InGa4AlAs6 (P3)

This crystal was modelled from InGa4AlN6 (P3; itself made from GaN by substitution) by replacing N by As.

VASP relaxed the cell in r2SCAN, with PBE PAW potentials (Al, Ga_d, As, In_d), a 520 eV cutoff, Gaussian smearing of 0.02 eV. That geometry also served for the hybrid HSE06 (VASP). A copy was also relaxed with PBEsol (VASP).

Computing times, on virtual CPUs of a shared AMD EPYC server
Method | k-points | One run
r2SCAN (VASP) | 5×5×5 | not given
PBEsol (VASP) | 5×5×5 | not given
MS2 (GPAW) | 5×5×5 | 8.3 min on 4 CPUs
SCAN+rVV10 (VASP) | 5×5×5 | not given
r2SCANh (VASP) | 3×3×3 | not given
HSE06 (VASP) | 3×3×3 | not given
One run is the wall time to compute the 12-atom cell from scratch, at fixed geometry with those k-points, plus any analysis of its bands, orbitals and charges, which differs between methods.

The crystal is trigonal, P3 (No. 143), with a = 7.011 Å, c = 6.673 Å. Its sites are As 3d (0.3332, 0.3147, 0.870), 1a (0, 0, 0.371), 1b (1/3, 2/3, 0.396), 1c (2/3, 1/3, 0.371); Al 1a (0, 0, 0.000); Ga 3d (0.3335, 0.3285, 0.501), 1c (2/3, 1/3, 0.000); In 1b (1/3, 2/3, 0.001). Al has 4 As at 2.43 to 2.47 Å; In has 4 As at 2.62 to 2.63 Å; Ga has 4 As at 2.44 to 2.48 Å.

At 0 K, the machine-learned potential PET-MAD-S 1.6 finds no imaginary vibration in a supercell of 24 atoms.

Property | r2SCAN | HSE06 | PBEsol
Band gap (eV) | 0.79 | 1.18 | 0.31
Formation energy (eV/atom) | −0.459 | n/a | −0.299
Volume per atom (Å³) | 23.67 | n/a | 23.58
Harmonic-mean electron mass (m_e) | 0.065 | n/a | 0.032
Harmonic-mean hole mass (m_e) | 0.15 | n/a | 0.08

In r2SCAN the gap is direct; the valence edge is mainly As p; the conduction edge is mainly Ga s and As s.